Relaxed structures: YRh

In YRh, every Y atom was replaced by Mg or In. Each began in the structure of YRh, and the atoms and the lattice relaxed within its symmetry.

InRh (Pm-3m), held on the lattice of YRh, relaxed in PBEsol (our DFT code):
{"group": "Pm-3m", "cell": {"a": 3.383}, "sites": [["In", "1b", 0.5, 0.5, 0.5], ["Rh", "1a", 0, 0, 0]]}

InRh (Pm-3m), held on the lattice of YRh, relaxed in LDA (VASP):
{"group": "Pm-3m", "cell": {"a": 3.353}, "sites": [["In", "1b", 0.5, 0.5, 0.5], ["Rh", "1a", 0, 0, 0]]}

InRh (Pm-3m), held on the lattice of YRh, relaxed in r2SCAN (our DFT code):
{"group": "Pm-3m", "cell": {"a": 3.416}, "sites": [["In", "1b", 0.5, 0.5, 0.5], ["Rh", "1a", 0, 0, 0]]}

InRh (Pm-3m), held on the lattice of YRh, relaxed in PBE (CP2K):
{"group": "Pm-3m", "cell": {"a": 3.439}, "sites": [["In", "1b", 0.5, 0.5, 0.5], ["Rh", "1a", 0, 0, 0]]}
